Relaxed structures: Np2NSb

The amount of C in Np2NSb was varied, by putting it in place of one N atom in cells of 28 and 16 atoms. In each cell the atoms and the lattice relaxed.

Np2NSb (R-3m), spin-polarized, relaxed in LDA (doubtful: it relaxed to a cell whose proportions differ from the given one's by over 8%):
{"group": "R-3m", "cell": {"a": 3.149, "c": 24.874}, "sites": [["N", "3b", 0, 0, 0.5], ["Np", "6c", 0, 0, 0.2255], ["Sb", "3a", 0, 0, 0]]}

C substituting for N in Np2NSb (R-3m), 14.3% C, spin-polarized, relaxed in PBEsol:
{"group": "R-3", "cell": {"a": 8.763, "c": 24.112}, "sites": [["C", "3b", 0, 0, 0.5], ["N", "18f", 0.0468, 0.2374, 0.1665], ["Np", "6c", 0, 0, 0.2252], ["Np", "18f", 0.0476, 0.2381, 0.8919], ["Np", "18f", 0.0492, 0.2409, 0.4411], ["Sb", "3a", 0, 0, 0], ["Sb", "18f", 0.0503, 0.2377, 0.6665]]}

C substituting for N in Np2NSb (R-3m), 14.3% C, spin-polarized, relaxed in LDA (doubtful: it relaxed to a cell whose proportions differ from the given one's by over 8%):
{"group": "R-3", "cell": {"a": 8.29, "c": 25.048}, "sites": [["C", "3b", 0, 0, 0.5], ["N", "18f", 0.0472, 0.2376, 0.1666], ["Np", "6c", 0, 0, 0.2256], ["Np", "18f", 0.0477, 0.2382, 0.8921], ["Np", "18f", 0.0484, 0.2397, 0.4411], ["Sb", "3a", 0, 0, 0], ["Sb", "18f", 0.0488, 0.238, 0.6665]]}

C substituting for N in Np2NSb (R-3m), 25% C, spin-polarized, relaxed in PBEsol:
{"group": "R-3m", "cell": {"a": 6.594, "c": 24.294}, "sites": [["C", "3b", 0, 0, 0.5], ["N", "9d", 0, 0.5, 0.5], ["Np", "6c", 0, 0, 0.2252], ["Np", "18h", 0.0033, 0.5016, 0.7745], ["Sb", "3a", 0, 0, 0], ["Sb", "9e", 0, 0.5, 0]]}

C substituting for N in Np2NSb (R-3m), 25% C, spin-polarized, relaxed in LDA (doubtful: it relaxed to a cell whose proportions differ from the given one's by over 8%):
{"group": "R-3m", "cell": {"a": 6.248, "c": 25.131}, "sites": [["C", "3b", 0, 0, 0.5], ["N", "9d", 0, 0.5, 0.5], ["Np", "6c", 0, 0, 0.2252], ["Np", "18h", 0.002, 0.501, 0.7745], ["Sb", "3a", 0, 0, 0], ["Sb", "9e", 0, 0.5, 0]]}
